Relaxed structures: GeC

The crystal structure of GeC was changed from P3m1 to P63mc (form 1), P63mc (form 2), wurtzite or zinc blende. The composition was held, and the atoms and the lattice relaxed within each structure's symmetry.

GeC (P3m1), relaxed in optB88-vdW (VASP):
{"group": "P3m1", "cell": {"a": 3.277, "c": 13.422}, "sites": [["C", "1a", 0, 0, 0.0495], ["C", "1a", 0, 0, 0.4506], ["C", "1b", "1/3", "2/3", 0.2501], ["C", "1b", "1/3", "2/3", 0.8498], ["C", "1c", "2/3", "1/3", 0.6502], ["Ge", "1a", 0, 0, 0.1998], ["Ge", "1a", 0, 0, 0.6003], ["Ge", "1b", "1/3", "2/3", 0.4004], ["Ge", "1b", "1/3", "2/3", 0.9995], ["Ge", "1c", "2/3", "1/3", 0.7999]]}

GeC (P3m1), relaxed in r2SCAN+SOC (our DFT code):
{"group": "P3m1", "cell": {"a": 3.226, "c": 13.212}, "sites": [["C", "1a", 0, 0, 0.0495], ["C", "1a", 0, 0, 0.4506], ["C", "1b", "1/3", "2/3", 0.2501], ["C", "1b", "1/3", "2/3", 0.8498], ["C", "1c", "2/3", "1/3", 0.6502], ["Ge", "1a", 0, 0, 0.1998], ["Ge", "1a", 0, 0, 0.6003], ["Ge", "1b", "1/3", "2/3", 0.4004], ["Ge", "1b", "1/3", "2/3", 0.9995], ["Ge", "1c", "2/3", "1/3", 0.7999]]}

GeC (P3m1), relaxed in LDA (CP2K):
{"group": "P3m1", "cell": {"a": 3.182, "c": 13.039}, "sites": [["C", "1a", 0, 0, 0.0494], ["C", "1a", 0, 0, 0.4507], ["C", "1b", "1/3", "2/3", 0.2501], ["C", "1b", "1/3", "2/3", 0.8498], ["C", "1c", "2/3", "1/3", 0.6502], ["Ge", "1a", 0, 0, 0.1997], ["Ge", "1a", 0, 0, 0.6003], ["Ge", "1b", "1/3", "2/3", 0.4004], ["Ge", "1b", "1/3", "2/3", 0.9994], ["Ge", "1c", "2/3", "1/3", 0.7999]]}

GeC (P63mc), started as P63mc (form 1), relaxed in optB88-vdW (VASP):
{"group": "P6_3mc", "cell": {"a": 3.277, "c": 16.1}, "sites": [["C", "2a", 0, 0, 0.3744], ["C", "2b", "1/3", "2/3", 0.0417], ["C", "2b", "1/3", "2/3", 0.708], ["Ge", "2a", 0, 0, 0.4998], ["Ge", "2b", "1/3", "2/3", 0.1664], ["Ge", "2b", "1/3", "2/3", 0.8328]]}

GeC (P63mc), started as P63mc (form 1), relaxed in r2SCAN+SOC (our DFT code):
{"group": "P6_3mc", "cell": {"a": 3.226, "c": 15.848}, "sites": [["C", "2a", 0, 0, 0.3744], ["C", "2b", "1/3", "2/3", 0.0417], ["C", "2b", "1/3", "2/3", 0.708], ["Ge", "2a", 0, 0, 0.4998], ["Ge", "2b", "1/3", "2/3", 0.1664], ["Ge", "2b", "1/3", "2/3", 0.8328]]}

GeC (P63mc), started as wurtzite, relaxed in optB88-vdW (VASP):
{"group": "P6_3mc", "cell": {"a": 3.271, "c": 5.386}, "sites": [["C", "2b", "1/3", "2/3", 0.8748], ["Ge", "2b", "1/3", "2/3", 0.5002]]}

GeC (F-43m), relaxed in optB88-vdW (VASP):
{"group": "F-43m", "cell": {"a": 4.64}, "sites": [["C", "4a", 0, 0, 0], ["Ge", "4c", 0.25, 0.25, 0.25]]}

GeC (F-43m), relaxed in r2SCAN+SOC (our DFT code):
{"group": "F-43m", "cell": {"a": 4.568}, "sites": [["C", "4a", 0, 0, 0], ["Ge", "4c", 0.25, 0.25, 0.25]]}

GeC (F-43m), relaxed in LDA (CP2K):
{"group": "F-43m", "cell": {"a": 4.506}, "sites": [["C", "4a", 0, 0, 0], ["Ge", "4c", 0.25, 0.25, 0.25]]}
